Relaxed structures: TaWS4

A uniaxial stress strained a sheet of TaWS4 in its plane, at right angles to a shortest lattice vector. Positive strain is tensile. The atoms and the rest of the lattice relaxed, so that the only stress is the imposed one.

A sheet of TaWS4, +2.25% uniaxial strain in its plane, at right angles to a shortest lattice vector, relaxed in PBEsol (GPAW):
6
Lattice="5.7407 0 0 0 3.215 0 0 0 16.2257" pbc="T T F"
S 2.414 0 6.586
S 5.229 1.607 6.559
Ta 0.462 0 8.113
W 3.366 1.607 8.113
S 2.414 0 9.64
S 5.229 1.607 9.667

A sheet of TaWS4, +2.25% uniaxial strain in its plane, at right angles to a shortest lattice vector, other dimensions held, relaxed in PBEsol (GPAW):
6
Lattice="5.7407 0 0 0 3.2315 0 0 0 16.2257" pbc="T T F"
S 2.415 0 6.589
S 5.229 1.616 6.562
Ta 0.46 0 8.113
W 3.365 1.616 8.113
S 2.415 0 9.637
S 5.229 1.616 9.664
